Crystal record: SbNiO3 (Pnma)

SbNiO3 was built from BiNiO3 (P-1) by replacing Bi by Sb.

The geometry is from r2SCAN (VASP, 520 eV cutoff) under symmetry constraints. Values from PBEsol (VASP) follow a separate relaxation.

Computing times, on virtual CPUs of a shared Intel Xeon server
Method | k-points | One run
r2SCAN (VASP) | 6×6×4 | not given
PBEsol (VASP) | 6×6×4 | not given
OFR2 (VASP) | 6×6×4 | not given
HSE06 (VASP) | 3×3×3 | not given
PBEsol+DMFT (w2dynamics) | 8×6×4 | 23 min on 8 CPUs
One run is the wall time to compute the 20-atom cell from scratch, at fixed geometry with those k-points, plus any analysis of its bands, orbitals and charges, which differs between methods. DMFT's k-points and times are for primitive cells, which can have fewer atoms, and one run covers its bands and all the iterations of its loop.

A machine-learned potential finds that this structure, once disturbed, distorts and gains at least 58 meV per atom. r2SCAN tends to overstate a metal's moments. The density of states is a broadened average over interpolated bands, and can be 20% or more from the value at the Fermi level itself. Bulk SbNiO3 was computed with parallel spins. At its relaxed geometry under PBEsol, the lower of two antiparallel starts ends about 60 meV per magnetic atom lower, so the moment, gap and stability given are not the ground state's. That test may not hold for r2SCAN, which finds much larger moments.

The crystal is orthorhombic (Pnma). Its primitive cell in fractional coordinates:
a, b, c = 5.206, 5.57, 7.578 Å; α, β, γ = 90°, 90°, 90°
O 0.1505 0.9275 0.75
O 0.8495 0.0725 0.25
O 0.1673 0.6774 0.0679
O 0.8327 0.3226 0.9321
O 0.1673 0.6774 0.4321
O 0.8327 0.3226 0.5679
O 0.3327 0.1774 0.0679
O 0.6673 0.8226 0.9321
O 0.3327 0.1774 0.4321
O 0.6673 0.8226 0.5679
O 0.3495 0.4275 0.75
O 0.6505 0.5725 0.25
Ni 0 0 0
Ni 0 0 0.5
Ni 0.5 0.5 0
Ni 0.5 0.5 0.5
Sb 0.0136 0.454 0.25
Sb 0.9864 0.546 0.75
Sb 0.4864 0.954 0.25
Sb 0.5136 0.046 0.75

Property | r2SCAN | PBEsol
Formation energy (eV/atom) | −1.218 | n/a
Spin moment per atom (μB) | 0.37 | 0.19
Volume per atom (Å³) | 10.99 | n/a
Density of states within 0.4 eV of E_F (states/eV per atom) | 0.27 | 0.45

It has no band gap in r2SCAN. Dynamical mean-field theory (PBEsol+DMFT in w2dynamics; U = 8.9 eV and J = 0.93 eV on Ni d; a static U of 8 eV on O p and 2 eV on Sb p) describes the paramagnet at 600 K. Such results depend on U and J, and some true Mott insulators stay metals. The paramagnet is a metal whose carriers scatter off the localised d electrons of Ni, so no mass enhancement is given. It has unscreened d moments of up to 1.8 μB.

At 0 K, the machine-learned potential PET-OMat-S finds it unstable, with imaginary vibration at the zone centre (down to 412i cm⁻¹).